Relaxed structures: YSc2Al3N6

One point defect at a time was put into YSc2Al3N6: N vacancy (site 1 of 6); Al vacancy (6-fold site). The perfect cell has 24 atoms. Its lattice was held, and the atoms relaxed.

A neutral N vacancy (site 1 of 6) in YSc2Al3N6 (Cm), 24-atom cell, spin-polarized, relaxed in PBE:
23
Lattice="1.9379 -3.1412 -5.0282 1.9379 3.1412 -5.0282 6.532 -1.5706 4.9396" pbc="T T T"
Y 2.976 0.005 -7.414
Al 5.227 -1.585 -5.702
N 4.161 -0.005 -5.585
N 8.766 -1.559 -4.821
Sc 7.203 0.003 -4.168
N 5.775 -1.581 -3.709
Sc 4.054 -3.148 -3.468
Sc 4.032 0.006 -3.507
N 2.514 1.567 -3.365
N 2.519 -1.569 -3.303
Y 1.032 -0.01 -2.385
N 7.733 -0.003 -1.973
Al 6.1 -1.49 -1.698
Al 6.09 1.495 -1.697
N 4.855 -3.129 -1.323
N 4.779 0.001 -1.306
Al 3.296 -1.564 -0.711
N 2.176 0 -0.54
Al 8.057 -3.143 -0.042
Al 7.98 0.003 -0.025
N 6.828 -1.58 0.207
Sc 5.213 -0.002 0.807
N 3.836 -1.56 1.326

A neutral Al vacancy (6-fold site) in YSc2Al3N6 (Cm), 24-atom cell, spin-polarized, relaxed in PBE:
23
Lattice="1.9379 -3.1412 -5.0282 1.9379 3.1412 -5.0282 6.532 -1.5706 4.9396" pbc="T T T"
Y 2.96 -0.013 -7.447
N 6.615 -0.169 -6.388
Al 5.313 -1.338 -5.712
N 4.065 0.081 -5.611
N 8.624 -1.575 -4.83
N 5.641 -1.571 -3.856
Sc 7.151 -0.058 -3.84
Sc 3.997 -0.032 -3.551
N 5.736 1.54 -3.643
Sc 4.098 -3.141 -3.465
N 2.512 -1.616 -3.532
N 2.516 1.606 -3.5
Y 1.091 0.003 -2.334
N 7.867 -3.205 -1.954
N 7.962 0.069 -1.938
Al 6.275 1.939 -1.703
N 4.213 -0.151 -1.183
N 2.813 -0.01 -0.819
Al 3.579 -1.872 -0.671
Al 7.827 -3.021 -0.053
Al 7.84 -0.062 -0.077
N 6.735 -1.546 0.468
Sc 5.212 0.007 0.923
